Relaxed structures: HfSn3O8

In HfSn3O8, one O atom in 16 (site 3 of 3) was replaced by N, F or S. All runs used one cell of 24 atoms, in which the atoms and the lattice relaxed.

HfSn3O8 (C2/m), relaxed in LDA (Quantum ESPRESSO):
{"group": "C2/m", "cell": {"a": 9.488, "b": 6.392, "c": 4.745, "beta": 90.17}, "sites": [["Hf", "2a", 0, 0, 0], ["O", "4i", 0.1525, 0, 0.6904], ["O", "4i", 0.153, 0.5, 0.6982], ["O", "8j", 0.0975, 0.25, 0.195], ["Sn", "2b", 0, 0.5, 0], ["Sn", "4f", 0.25, 0.25, 0.5]]}

N substituting for O (site 3 of 3) in HfSn3O8 (C2/m), 1 in 16, spin-polarized, relaxed in LDA (Quantum ESPRESSO):
24
Lattice="0 6.4039 0 -4.7525 3.202 4.7521 4.7737 -3.202 4.7734" pbc="T T T"
Sn -0.004 3.202 0.009
O -0.914 1.593 0.93
O -0.914 4.811 0.93
O 1.448 3.202 1.454
Sn -2.366 1.601 2.385
Sn 2.384 1.601 2.385
Sn -2.366 4.803 2.385
Sn 2.384 4.803 2.385
O 3.32 0 3.328
O -1.459 3.202 3.318
O -1.425 6.404 3.308
O 0.93 1.592 3.821
O -3.824 4.812 3.835
O 0.93 4.812 3.821
O -3.824 7.996 3.835
Hf -4.737 3.202 4.744
Sn -0.019 3.202 4.736
Hf 0.025 0 4.778
O -0.933 1.592 5.681
O -0.933 4.812 5.681
O -3.283 3.202 6.215
N 1.454 3.202 6.19
O 1.475 0 6.252
O -1.438 6.404 8.055

F substituting for O (site 3 of 3) in HfSn3O8 (C2/m), 1 in 16, relaxed in LDA (Quantum ESPRESSO):
24
Lattice="0 6.4589 0 -4.7436 3.2294 4.7439 4.8151 -3.2294 4.8153" pbc="T T T"
O 1.448 3.229 1.462
Sn -2.31 1.648 2.428
Sn 2.399 1.614 2.4
Sn -2.31 4.811 2.428
Sn 2.399 4.845 2.4
O -1.442 3.229 3.328
O -1.435 6.459 3.31
O 3.323 0 3.353
O 0.963 1.613 3.87
O 0.963 4.846 3.87
Sn -0.022 3.229 4.724
Hf 0.073 0 4.816
Sn 4.789 0 4.815
O 3.867 -1.646 5.726
O -0.867 1.611 5.714
O 3.867 1.646 5.726
O -0.867 4.848 5.714
O -3.266 3.229 6.188
F 1.5 3.229 6.237
O 1.534 0 6.282
O -1.409 6.459 8.072
O 0.977 1.63 8.603
O 0.977 4.829 8.603
Hf 0.078 0 9.524

S substituting for O (site 3 of 3) in HfSn3O8 (C2/m), 1 in 16, relaxed in LDA (Quantum ESPRESSO):
24
Lattice="0 6.4636 0 -4.7554 3.2318 4.7241 4.8874 -3.2318 4.857" pbc="T T T"
O -0.78 1.697 1.082
O -0.78 4.766 1.082
Sn 2.421 1.606 2.414
Sn 2.421 4.857 2.414
Sn -2.37 1.659 2.472
Sn -2.37 4.805 2.472
O 3.35 0 3.431
O -1.567 3.232 3.406
O -1.496 6.464 3.42
O 0.869 1.581 3.761
O 0.869 4.882 3.761
Sn -0.105 3.232 4.689
Sn -4.723 6.464 4.748
Hf 0.09 0 4.836
Hf 4.763 3.232 4.946
O -0.844 1.631 5.725
S 1.971 3.232 5.749
O -0.844 4.833 5.725
O -3.226 3.232 6.158
O -3.176 6.464 6.157
O 1.59 0 6.293
O -1.336 6.464 8.04
O 0.985 1.588 8.668
O 0.985 4.876 8.668
